Relaxed structures: Fe3Pt4Ni4

In Fe3Pt4Ni4, a fraction x of the Fe atoms was replaced by Mn. Every composition used one cell of 11 atoms with 3 of these sites, and the atoms and the lattice relaxed.

Fe3Pt4Ni4 (Immm), spin-polarized, relaxed in PBEsol:
{"group": "Immm", "cell": {"a": 2.646, "b": 3.583, "c": 29.034}, "sites": [["Fe", "2a", 0, 0, 0], ["Fe", "4i", 0, 0, 0.364], ["Ni", "4i", 0, 0, 0.0943], ["Ni", "4i", 0, 0, 0.2705], ["Pt", "4i", 0, 0, 0.1829], ["Pt", "4i", 0, 0, 0.4522]]}

MnFe2Pt4Ni4 (Immm), spin-polarized, relaxed in PBEsol:
{"group": "Immm", "cell": {"a": 2.663, "b": 3.556, "c": 29.229}, "sites": [["Fe", "4i", 0, 0, 0.3637], ["Mn", "2a", 0, 0, 0], ["Ni", "4i", 0, 0, 0.0954], ["Ni", "4i", 0, 0, 0.2703], ["Pt", "4i", 0, 0, 0.1833], ["Pt", "4i", 0, 0, 0.4517]]}

Mn2FePt4Ni4 (Immm), spin-polarized, relaxed in PBEsol:
{"group": "Immm", "cell": {"a": 2.677, "b": 3.56, "c": 29.194}, "sites": [["Fe", "2a", 0, 0, 0], ["Mn", "4i", 0, 0, 0.3642], ["Ni", "4i", 0, 0, 0.0937], ["Ni", "4i", 0, 0, 0.2702], ["Pt", "4i", 0, 0, 0.1832], ["Pt", "4i", 0, 0, 0.4526]]}
